Relaxed structures: BeTeO4

Shear strain was applied to BeTeO4 between [100] and [001]. The strain is the decrease of the right angle between them, in hundredths of a radian. Only the atoms relaxed in the strained cells.

BeTeO4 (I-4), +1.8% shear strain between [100] and [001], relaxed in r2SCAN:
6
Lattice="-2.4229 3.6639 -2.4556 2.4883 3.7088 2.4556 2.4229 -3.6639 -2.4556" pbc="T T T"
Te -2.417 3.664 -2.453
O -1.097 4.656 -1.698
O 0.763 -1.012 -1.302
O 1.706 2.752 -1.125
O 3.606 1.022 -0.788
Be 2.465 1.866 -0.001

BeTeO4 (I-4), +1.8% shear strain between [100] and [001], relaxed in PBEsol:
6
Lattice="-2.4427 3.6387 -2.4756 2.5086 3.6833 2.4756 2.4427 -3.6387 -2.4756" pbc="T T T"
Te -2.437 3.639 -2.473
O -1.103 4.628 -1.71
O 0.77 -1.011 -1.315
O 1.718 2.728 -1.133
O 3.633 1.021 -0.795
Be 2.485 1.853 -0.001

BeTeO4 (I-4), +3.6% shear strain between [100] and [001], relaxed in r2SCAN:
6
Lattice="-2.3902 3.6415 -2.4556 2.521 3.7312 2.4556 2.3902 -3.6415 -2.4556" pbc="T T T"
Te -2.379 3.641 -2.45
O -1.054 4.64 -1.714
O 0.751 -1.04 -1.288
O 1.73 2.802 -1.111
O 3.616 1.06 -0.801
Be 2.475 1.888 -0.003

BeTeO4 (I-4), +3.6% shear strain between [100] and [001], relaxed in PBEsol:
6
Lattice="-2.4097 3.6164 -2.4756 2.5415 3.7055 2.4756 2.4097 -3.6164 -2.4756" pbc="T T T"
Te -2.398 3.616 -2.47
O -1.059 4.613 -1.726
O 0.758 -1.039 -1.301
O 1.742 2.778 -1.119
O 3.644 1.059 -0.808
Be 2.495 1.875 -0.003

BeTeO4 (I-4), +5.4% shear strain between [100] and [001], relaxed in r2SCAN:
6
Lattice="-2.3576 3.619 -2.4556 2.5537 3.7536 2.4556 2.3576 -3.619 -2.4556" pbc="T T T"
Te -2.34 3.618 -2.447
O -1.011 4.625 -1.73
O 0.739 -1.066 -1.274
O 1.755 2.852 -1.097
O 3.627 1.097 -0.814
Be 2.484 1.911 -0.004

BeTeO4 (I-4), +5.4% shear strain between [100] and [001], relaxed in PBEsol:
6
Lattice="-2.3768 3.5941 -2.4756 2.5745 3.7278 2.4756 2.3768 -3.5941 -2.4756" pbc="T T T"
Te -2.359 3.593 -2.467
O -1.015 4.596 -1.742
O 0.745 -1.066 -1.288
O 1.767 2.828 -1.105
O 3.655 1.097 -0.821
Be 2.505 1.898 -0.004
